Relaxed structures: Ti3Co3Cu4

In Ti3Co3Cu4, every Ti atom was replaced by Nb, Hf or Ta. Each began in the structure of Ti3Co3Cu4, and the atoms and the lattice relaxed within its symmetry.

Hf3Co3Cu4 (P3m1), held on the lattice of Ti3Co3Cu4, spin-polarized, relaxed in PBEsol (VASP):
{"group": "P3m1", "cell": {"a": 2.565, "c": 21.69}, "sites": [["Co", "1b", "1/3", "2/3", 0.2426], ["Co", "1b", "1/3", "2/3", 0.8551], ["Co", "1c", "2/3", "1/3", 0.159], ["Cu", "1c", "2/3", "1/3", 0.3331], ["Cu", "1c", "2/3", "1/3", 0.5491], ["Cu", "1c", "2/3", "1/3", 0.7651], ["Cu", "1c", "2/3", "1/3", 0.9451], ["Hf", "1b", "1/3", "2/3", 0.0525], ["Hf", "1b", "1/3", "2/3", 0.4406], ["Hf", "1b", "1/3", "2/3", 0.6577]]}
